Orthorhombic Ba3SiCl2 from first principles

The starting structure is a calculated one, made by putting other elements into a structure from the Materials Project or the Crystallography Open Database and relaxing it with the learned potential PET-OMat.

How was it computed?
r2SCAN: meta-GGA DFT (VASP), gave the structure
PBEsol: plane-wave DFT (VASP), relaxed for itself
PET-MAD-S 1.6: machine-learned potential, relaxed for itself

Computing times, on virtual CPUs of a shared Intel Xeon server
Method | k-points | One run
r2SCAN (VASP) | 8×8×8 | not given
r2SCAN (GPAW) | 8×8×8 | 16 min on 8 CPUs
PBEsol (VASP) | 8×8×8 | not given
r2SCAN+D3(BJ) (VASP) | 8×8×8 | not given
HSE06 (VASP) | 8×8×8 | not given
PET-MAD-S 1.6 | n/a | under 1 s on 1 CPU
One run is the wall time to compute the 6-atom cell from scratch, at fixed geometry with those k-points, plus any analysis of its bands, orbitals and charges, which differs between methods. HSE06 (VASP) takes its exact exchange from every second k-point along each axis.

Where are the atoms?
The crystal is orthorhombic (Immm). Its primitive cell in extended XYZ format, in Å:
6
Lattice="-4.796 0 0 0 6.5578 0 2.398 -3.2789 -6.9361" pbc="T T T"
Si 0 3.279 0
Cl 0 3.279 -4.633
Cl -2.398 0 -2.303
Ba 0 0 0
Ba -2.398 3.279 -2.172
Ba 0 0 -4.764

Ba has 4 Cl at 3.28 to 3.44 and 2 Si at 3.24 to 3.28 Å.

What does the calculation predict?
Property | Method and value
Formation energy (eV/atom) | r2SCAN gives −1.678, PBEsol gives −1.481, PET-MAD-S 1.6 gives −1.717
Volume per atom (Å³) | r2SCAN gives 36.36, PBEsol gives 34.04, PET-MAD-S 1.6 gives 36.63
Bulk modulus (GPa) | PET-MAD-S 1.6 gives 23

It has no band gap in r2SCAN.

What is known of its stability?
At 0 K, PET-MAD-S 1.6 finds no imaginary vibration in a supercell of 48 atoms.